BaAg2SiS3Se (P21)

This crystal was modelled from BaAg2SiS3Se (Cm) by rearranging the S and Se atoms into a pattern of space group P21.

HSE06: hybrid DFT (our DFT code), gave the structure
r2SCAN: meta-GGA DFT (our DFT code), relaxed for itself
MACE-MPA-0: machine-learned potential, relaxed for itself

Computing times, on virtual CPUs of a shared AMD EPYC server
Method | k-points | One run
HSE06 (our DFT code) | 4×4×3 | 1.8 min on 4 CPUs
HSE06 (VASP) | 3×3×2 | not given
r2SCAN (our DFT code) | 4×4×3 | 2.4 min on 1 CPU
rSCAN (GPAW) | 4×4×3 | not given
mBEEF (VASP) | 4×4×3 | not given
HISS (our DFT code) | 2×2×2 | 1.7 min on 1 CPU
MACE-MPA-0 | n/a | under 1 s on 1 CPU
One run is the wall time to compute the 16-atom cell from scratch, at fixed geometry with those k-points, plus any analysis of its bands, orbitals and charges, which differs between methods. Semilocal runs correct the energies, forces and stresses of HSE06 (VASP) for a coarse k-mesh, and a single run's time leaves them out.

The formation energy's elemental references include the S8 molecule.

The crystal is monoclinic (P21). Its primitive cell in extended XYZ format, in Å:
16
Lattice="0.0989 -4.8098 4.8712 0.0666 4.8652 4.8024 -8.236 0.0266 0.0873" pbc="T T T"
Si -2.013 0.08 2.523
Si -5.907 0.064 7.458
S -3.182 0.081 4.3
S -7.126 0.048 9.199
S -4.714 1.826 7.42
S -0.771 1.803 2.467
S -4.709 -1.698 7.443
S -3.235 0.059 0.777
Se -0.731 -1.796 2.49
Se -7.216 0.025 5.601
Ag -3.949 2.48 4.994
Ag -8.067 -2.469 5.02
Ag -3.971 -2.325 4.997
Ag -8.092 2.471 4.882
Ba -6.024 0.041 2.511
Ba -1.898 -0.003 7.364

Method | Band gap (eV) | Formation energy (eV/atom) | Volume per atom (Å³) | Bulk modulus (GPa)
HSE06 | 1.86 | −1.013 | 24.09 | n/a
r2SCAN | 1.26 | −1.046 | 23.89 | n/a
MACE-MPA-0 | n/a | −0.869 | 24.48 | 31

In HSE06 the gap is direct in this ordered cell; the valence edge is mainly S p, Ag d and Se p; the conduction edge is mainly Ag s and S s. WC in the program GPAW disagrees on the band gap, giving 0.67 eV. PBEsol in our DFT code disagrees on the band gap, giving 0.72 eV.

At 0 K, PBEsol in our DFT code finds a vibration that is very soft or unstable.